Relaxed structures: IrNi

Films of IrNi with (10-10) faces were cut to different thicknesses. Each has the bulk's composition, and bare surfaces. Indices refer to the conventional cell of the ordered crystal (R-3m). On the cubic axes of the simpler crystal in which Ni and Ir aren't told apart, (10-10) is of the type {211}. The in-plane lattice was held at the bulk's, and all atoms relaxed.

IrNi (R-3m), relaxed in r2SCAN:
{"group": "R-3m", "cell": {"a": 2.655, "c": 12.351}, "sites": [["Ir", "3b", 0, 0, 0.5], ["Ni", "3a", 0, 0, 0]]}

The (10-10) surface of IrNi (R-3m), 3.8 Å film, spin-polarized, relaxed in r2SCAN:
10
Lattice="12.351 0 0 0 2.6548 0 0 0 16.0505" pbc="T T F"
Ir 10.231 1.327 6.479
Ni 4.089 1.327 6.694
Ni 8.206 0 7.228
Ir 2.077 0 7.39
Ni 0 1.327 8.025
Ir 6.176 1.327 8.025
Ir 10.274 0 8.661
Ni 4.145 0 8.823
Ni 8.262 1.327 9.356
Ir 2.12 1.327 9.571

The (10-10) surface of IrNi (R-3m), 3.8 Å film, spin-polarized, relaxed in PBEsol:
10
Lattice="12.3383 0 0 0 2.6421 0 0 0 16.0505" pbc="T T F"
Ir 10.206 1.321 6.519
Ni 4.071 1.321 6.767
Ni 8.173 0 7.215
Ir 2.06 0 7.363
Ni 0 1.321 8.025
Ir 6.169 1.321 8.025
Ir 10.279 0 8.688
Ni 4.165 0 8.836
Ni 8.267 1.321 9.283
Ir 2.132 1.321 9.532

The (10-10) surface of IrNi (R-3m), 4.6 Å film, relaxed in r2SCAN:
12
Lattice="12.351 0 0 0 2.6548 0 0 0 16.8131" pbc="T T F"
Ir 10.117 1.327 6.623
Ni 4.125 1.327 6.829
Ni 8.123 0 7.237
Ir 2.124 0 7.317
Ni 0.005 1.327 7.779
Ir 6.178 1.327 8.019
Ir 10.29 0 8.794
Ni 4.112 0 9.034
Ir 1.993 1.327 9.497
Ni 8.345 1.327 9.576
Ni 12.343 0 9.984
Ir 6.351 0 10.19

The (10-10) surface of IrNi (R-3m), 4.6 Å film, relaxed in PBEsol:
12
Lattice="12.3383 0 0 0 2.6421 0 0 0 16.8131" pbc="T T F"
Ir 10.12 1.321 6.64
Ni 4.109 1.321 6.828
Ir 2.112 0 7.318
Ni 8.126 0 7.259
Ni 12.335 1.321 7.792
Ir 6.168 1.321 7.996
Ir 10.283 0 8.817
Ni 4.116 0 9.021
Ir 2.001 1.321 9.495
Ni 8.325 1.321 9.554
Ni 0.004 0 9.985
Ir 6.331 0 10.173

The (10-10) surface of IrNi (R-3m), 5.3 Å film, spin-polarized, relaxed in r2SCAN:
14
Lattice="12.351 0 0 0 2.6548 0 0 0 17.5758" pbc="T T F"
Ir 10.193 1.327 6.576
Ni 4.079 1.327 6.745
Ni 8.207 0 7.249
Ir 2.037 0 7.4
Ir 6.241 1.327 7.939
Ni 12.324 1.327 7.904
Ni 4.117 0 8.788
Ir 10.293 0 8.788
Ir 1.993 1.327 9.637
Ni 8.261 1.327 9.672
Ir 6.197 0 10.176
Ni 0.027 0 10.327
Ni 4.155 1.327 10.83
Ir 10.392 1.327 10.999

The (10-10) surface of IrNi (R-3m), 5.3 Å film, spin-polarized, relaxed in PBEsol:
14
Lattice="12.3383 0 0 0 2.6421 0 0 0 17.5758" pbc="T T F"
Ir 10.147 1.321 6.598
Ni 4.071 1.321 6.755
Ni 8.182 0 7.341
Ir 2.046 0 7.391
Ni 12.321 1.321 7.871
Ir 6.207 1.321 7.959
Ni 4.113 0 8.788
Ir 10.282 0 8.788
Ir 2.019 1.321 9.617
Ni 8.243 1.321 9.705
Ni 0.044 0 10.235
Ir 6.179 0 10.184
Ni 4.155 1.321 10.821
Ir 10.417 1.321 10.978

The (10-10) surface of IrNi (R-3m), 6.1 Å film, relaxed in r2SCAN:
16
Lattice="12.351 0 0 0 2.6548 0 0 0 18.3384" pbc="T T F"
Ir 10.171 1.327 6.626
Ni 4.081 1.327 6.732
Ir 2.042 0 7.272
Ni 8.197 0 7.363
Ni -0.001 1.327 7.921
Ir 6.164 1.327 8.04
Ni 4.127 0 8.789
Ir 10.346 0 8.834
Ir 2.005 1.327 9.504
Ni 8.224 1.327 9.55
Ir 6.187 0 10.299
Ni 0.001 0 10.418
Ni 4.154 1.327 10.975
Ir 10.309 1.327 11.066
Ni 8.27 0 11.607
Ir 2.18 0 11.713

The (10-10) surface of IrNi (R-3m), 6.1 Å film, relaxed in PBEsol:
16
Lattice="12.3383 0 0 0 2.6421 0 0 0 18.3384" pbc="T T F"
Ir 10.163 1.321 6.634
Ni 4.077 1.321 6.743
Ir 2.042 0 7.278
Ni 8.189 0 7.377
Ni 12.333 1.321 7.921
Ir 6.161 1.321 8.042
Ni 4.118 0 8.79
Ir 10.338 0 8.836
Ir 2 1.321 9.502
Ni 8.22 1.321 9.548
Ir 6.177 0 10.296
Ni 0.005 0 10.418
Ni 4.149 1.321 10.962
Ir 10.296 1.321 11.061
Ni 8.261 0 11.595
Ir 2.175 0 11.704
